Relaxed structures: MgHg2Zn5S8

One point defect at a time was put into MgHg2Zn5S8: S vacancy (site 8 of 8); Hg vacancy (site 1 of 2). The perfect cell has 48 atoms. Its lattice was held, and the atoms relaxed.

MgHg2Zn5S8 (P3m1), relaxed in r2SCAN+D3(BJ)-ATM:
{"group": "P3m1", "cell": {"a": 3.893, "c": 25.819}, "sites": [["Hg", "1b", "1/3", "2/3", 0.7592], ["Hg", "1c", "2/3", "1/3", 0.5008], ["Mg", "1a", 0, 0, 0.2446], ["S", "1a", 0, 0, 0.339], ["S", "1a", 0, 0, 0.7153], ["S", "1a", 0, 0, 0.9744], ["S", "1b", "1/3", "2/3", 0.211], ["S", "1b", "1/3", "2/3", 0.4571], ["S", "1b", "1/3", "2/3", 0.8564], ["S", "1c", "2/3", "1/3", 0.0926], ["S", "1c", "2/3", "1/3", 0.5981], ["Zn", "1a", 0, 0, 0.6258], ["Zn", "1a", 0, 0, 0.8844], ["Zn", "1b", "1/3", "2/3", 0.1212], ["Zn", "1b", "1/3", "2/3", 0.3678], ["Zn", "1c", "2/3", "1/3", 0.0028]]}

A neutral S vacancy (site 8 of 8) in MgHg2Zn5S8 (P3m1), 48-atom cell, relaxed in r2SCAN:
47
Lattice="5.8651 3.3862 0 5.8651 -3.3862 0 0 0 -25.9022" pbc="T T T"
Zn 5.867 -0.805 -25.351
S 3.955 2.21 -23.566
S 7.779 2.21 -23.566
Zn 5.867 0.5 -23.182
Zn 2.37 0.859 -22.68
Zn 9.364 0.859 -22.68
S 5.867 0.891 -20.704
S 1.961 0.988 -20.453
S 9.773 0.988 -20.453
Mg 5.867 3.123 -19.72
Mg 3.966 -0.12 -19.598
Mg 7.767 -0.12 -19.598
S 3.922 -0.084 -17.164
S 7.812 -0.084 -17.164
S 5.867 3.28 -17.241
Zn 1.942 1.032 -16.427
Zn 9.791 1.032 -16.427
Zn 5.867 1.057 -16.387
S 1.949 1.083 -14.112
S 5.867 1.097 -14.082
S 9.785 1.083 -14.112
Hg 5.867 -1.17 -12.948
Hg 3.896 2.217 -12.947
Hg 7.838 2.217 -12.947
S 1.962 -1.092 -10.428
S 5.867 -1.09 -10.429
S 9.772 -1.092 -10.428
Zn 5.867 -3.347 -9.695
Zn 3.914 0.042 -9.675
Zn 7.819 0.042 -9.675
S 5.867 -3.306 -7.379
S 3.921 0.087 -7.357
S 7.812 0.087 -7.357
Hg 3.918 -2.179 -6.217
Hg 7.816 -2.179 -6.217
Hg 5.867 1.231 -6.186
S 3.911 -2.114 -3.696
S 7.823 -2.114 -3.696
S 5.867 1.319 -3.671
Zn 3.931 0.143 -2.966
Zn 7.803 0.143 -2.966
Zn 5.867 -3.177 -2.869
S 3.935 0.162 -0.646
S 7.798 0.162 -0.646
S 5.867 -3.113 -0.516
Zn 1.973 -0.957 -0.011
Zn 9.761 -0.957 -0.011

A neutral S vacancy (site 8 of 8) in MgHg2Zn5S8 (P3m1), 48-atom cell, relaxed in PBEsol:
47
Lattice="5.8317 3.3669 0 5.8317 -3.3669 0 0 0 -25.7115" pbc="T T T"
Zn 5.833 -0.821 -25.187
S 3.949 2.189 -23.401
S 7.718 2.189 -23.401
Zn 5.833 0.492 -23.023
Zn 2.345 0.861 -22.531
Zn 9.322 0.861 -22.531
S 5.833 0.887 -20.578
S 1.946 0.989 -20.309
S 9.721 0.989 -20.309
Mg 5.833 3.101 -19.571
Mg 3.945 -0.109 -19.449
Mg 7.721 -0.109 -19.449
S 5.833 3.275 -17.093
S 3.899 -0.07 -17.013
S 7.767 -0.07 -17.013
Zn 1.931 1.039 -16.292
Zn 9.736 1.039 -16.292
Zn 5.833 1.064 -16.251
S 1.937 1.087 -13.987
S 5.833 1.102 -13.956
S 9.729 1.087 -13.987
Hg 5.833 -1.151 -12.847
Hg 3.873 2.217 -12.846
Hg 7.794 2.217 -12.846
S 1.951 -1.09 -10.347
S 5.833 -1.088 -10.348
S 9.716 -1.09 -10.347
Zn 5.833 -3.333 -9.623
Zn 3.892 0.037 -9.603
Zn 7.775 0.037 -9.603
S 5.833 -3.29 -7.317
S 3.9 0.082 -7.294
S 7.767 0.082 -7.294
Hg 3.894 -2.17 -6.179
Hg 7.773 -2.17 -6.179
Hg 5.833 1.221 -6.149
S 3.887 -2.113 -3.678
S 7.779 -2.113 -3.678
S 5.833 1.301 -3.653
Zn 3.908 0.131 -2.956
Zn 7.759 0.131 -2.956
Zn 5.833 -3.172 -2.863
S 3.917 0.151 -0.645
S 7.749 0.151 -0.645
S 5.833 -3.1 -0.521
Zn 1.961 -0.958 -0.019
Zn 9.706 -0.958 -0.019

A neutral S vacancy (site 8 of 8) in MgHg2Zn5S8 (P3m1), 48-atom cell, relaxed in r2SCAN+D3(BJ)-ATM:
47
Lattice="5.84 3.3717 0 5.84 -3.3717 0 0 0 -25.8194" pbc="T T T"
Zn 5.842 -0.826 -25.251
S 3.948 2.201 -23.489
S 7.735 2.201 -23.489
Zn 5.842 0.49 -23.092
Zn 2.326 0.881 -22.627
Zn 9.357 0.881 -22.627
S 5.842 0.9 -20.643
S 1.947 0.999 -20.397
S 9.736 0.999 -20.397
Mg 5.842 3.122 -19.66
Mg 3.946 -0.105 -19.543
Mg 7.738 -0.105 -19.543
S 5.842 3.273 -17.192
S 3.904 -0.076 -17.117
S 7.779 -0.076 -17.117
Zn 1.934 1.035 -16.382
Zn 9.749 1.035 -16.382
Zn 5.842 1.059 -16.341
S 1.94 1.08 -14.074
S 9.743 1.08 -14.074
S 5.842 1.094 -14.043
Hg 5.842 -1.164 -12.904
Hg 3.878 2.21 -12.904
Hg 7.805 2.21 -12.904
S 1.953 -1.09 -10.395
S 5.842 -1.089 -10.396
S 9.73 -1.09 -10.395
Zn 5.842 -3.337 -9.664
Zn 3.897 0.038 -9.643
Zn 7.786 0.038 -9.643
S 5.842 -3.299 -7.355
S 3.905 0.079 -7.333
S 7.778 0.079 -7.333
Hg 3.9 -2.179 -6.188
Hg 7.783 -2.179 -6.188
Hg 5.842 1.218 -6.156
S 3.892 -2.113 -3.678
S 7.791 -2.113 -3.678
S 5.842 1.307 -3.652
Zn 5.842 -3.169 -2.856
Zn 3.916 0.133 -2.948
Zn 7.768 0.133 -2.948
S 3.925 0.148 -0.634
S 7.758 0.148 -0.634
S 5.842 -3.104 -0.511
Zn 1.963 -0.962 -0.007
Zn 9.72 -0.962 -0.007

A neutral Hg vacancy (site 1 of 2) in MgHg2Zn5S8 (P3m1), 48-atom cell, relaxed in r2SCAN:
{"group": "P31m", "cell": {"a": 6.772, "c": 25.902}, "sites": [["Hg", "2b", "1/3", "2/3", 0.2492], ["Hg", "3c", 0, 0.3345, 0.4945], ["Mg", "3c", 0, 0.6668, 0.756], ["S", "1a", 0, 0, 0.1472], ["S", "1a", 0, 0, 0.5399], ["S", "1a", 0, 0, 0.7898], ["S", "2b", "1/3", "2/3", 0.1475], ["S", "2b", "1/3", "2/3", 0.5405], ["S", "2b", "1/3", "2/3", 0.7897], ["S", "3c", 0, 0.3333, 0.9095], ["S", "3c", 0, 0.3363, 0.398], ["S", "3c", 0, 0.6662, 0.0287], ["S", "3c", 0, 0.667, 0.66], ["S", "3c", 0, 0.7086, 0.2785], ["Zn", "1a", 0, 0, 0.6304], ["Zn", "1a", 0, 0, 0.8809], ["Zn", "2b", "1/3", "2/3", 0.6309], ["Zn", "2b", "1/3", "2/3", 0.8809], ["Zn", "3c", 0, 0.3327, 0.0009], ["Zn", "3c", 0, 0.6693, 0.3667], ["Zn", "3c", 0, 0.6729, 0.1211]]}

A neutral Hg vacancy (site 1 of 2) in MgHg2Zn5S8 (P3m1), 48-atom cell, relaxed in PBEsol:
{"group": "P31m", "cell": {"a": 6.734, "c": 25.711}, "sites": [["Hg", "2b", "1/3", "2/3", 0.7498], ["Hg", "3c", 0, 0.6654, 0.5061], ["Mg", "3c", 0, 0.3332, 0.2444], ["S", "1a", 0, 0, 0.2096], ["S", "1a", 0, 0, 0.4614], ["S", "1a", 0, 0, 0.851], ["S", "2b", "1/3", "2/3", 0.2097], ["S", "2b", "1/3", "2/3", 0.4606], ["S", "2b", "1/3", "2/3", 0.8517], ["S", "3c", 0, 0.2872, 0.7224], ["S", "3c", 0, 0.333, 0.3412], ["S", "3c", 0, 0.3337, 0.9704], ["S", "3c", 0, 0.6634, 0.6026], ["S", "3c", 0, 0.6666, 0.0898], ["Zn", "1a", 0, 0, 0.1184], ["Zn", "1a", 0, 0, 0.3707], ["Zn", "2b", "1/3", "2/3", 0.1184], ["Zn", "2b", "1/3", "2/3", 0.3701], ["Zn", "3c", 0, 0.3269, 0.8779], ["Zn", "3c", 0, 0.3305, 0.6339], ["Zn", "3c", 0, 0.6672, 0.9982]]}

A neutral Hg vacancy (site 1 of 2) in MgHg2Zn5S8 (P3m1), 48-atom cell, relaxed in r2SCAN+D3(BJ)-ATM:
{"group": "P31m", "cell": {"a": 6.743, "c": 25.819}, "sites": [["Hg", "2b", "1/3", "2/3", 0.2494], ["Hg", "3c", 0, 0.3347, 0.494], ["Mg", "3c", 0, 0.6668, 0.756], ["S", "1a", 0, 0, 0.1484], ["S", "1a", 0, 0, 0.5398], ["S", "1a", 0, 0, 0.79], ["S", "2b", "1/3", "2/3", 0.1476], ["S", "2b", "1/3", "2/3", 0.5405], ["S", "2b", "1/3", "2/3", 0.7899], ["S", "3c", 0, 0.3334, 0.9098], ["S", "3c", 0, 0.3367, 0.3975], ["S", "3c", 0, 0.6663, 0.0291], ["S", "3c", 0, 0.667, 0.66], ["S", "3c", 0, 0.7115, 0.2778], ["Zn", "1a", 0, 0, 0.6302], ["Zn", "1a", 0, 0, 0.8811], ["Zn", "2b", "1/3", "2/3", 0.6308], ["Zn", "2b", "1/3", "2/3", 0.8811], ["Zn", "3c", 0, 0.3328, 0.0012], ["Zn", "3c", 0, 0.6698, 0.3661], ["Zn", "3c", 0, 0.6733, 0.1215]]}
